Computed properties of Au4Al5Sn3 (P-42m)

This crystal was derived from AuGa2 (Fm-3m) by replacing 62.5% of the Ga by Al in an ordered pattern, then rearranging the Al and Ga atoms into a pattern of space group P-42m, then replacing Ga by Sn.

How was it computed?
The DFT code relaxed the cell in PBE, with the DFT code's soft PAW datasets, plane waves to 420 eV, Gaussian smearing of 0.1 eV. A copy was also relaxed with the machine-learned potential PET-OMat-S.

Computing times, on virtual CPUs of a shared Intel Xeon (Granite Rapids) server
Method | k-points | One run
PBE | 5×5×5 | 86 s on 1 CPU
r2SCAN+SOC | 5×5×5 | 5.3 min on 2 CPUs
PET-OMat-S | n/a | under 1 s on 1 CPU
One run is the wall time to compute the 12-atom cell from scratch, at fixed geometry with those k-points, plus any analysis of its bands, orbitals and charges, which differs between methods.

The density of states is a broadened average over interpolated bands, and can be 20% or more from the value at the Fermi level itself.

Where are the atoms?
The crystal is tetragonal (P-42m). Its primitive cell in JSON:
{"lattice_angstrom": [[0.0, -6.3171, 0.0], [-6.3511, 0.0, 0.0], [0.0, 0.0, -6.3511]], "species": ["Al", "Al", "Al", "Al", "Al", "Sn", "Sn", "Sn", "Au", "Au", "Au", "Au"], "fractional": [[0.75, 0.75, 0.75], [0.25, 0.75, 0.25], [0.25, 0.25, 0.75], [0.25, 0.25, 0.25], [0.25, 0.75, 0.75], [0.75, 0.25, 0.25], [0.75, 0.25, 0.75], [0.75, 0.75, 0.25], [0.0335, 0.9913, 0.9913], [0.4665, 0.9913, 0.5087], [0.4665, 0.5087, 0.9913], [0.0335, 0.5087, 0.5087]]}

What is known of its stability?
At 0 K, PET-OMat-S finds no imaginary vibration at the zone centre.

What does the calculation predict?
Property | PBE | PET-OMat-S
Formation energy (eV/atom) | −0.279 | −0.285
Volume per atom (Å³) | 21.23 | 21.04
Bulk modulus (GPa) | n/a | 81
Density of states within 0.4 eV of E_F (states/eV per atom) | 0.31 | n/a

It has no band gap in PBE.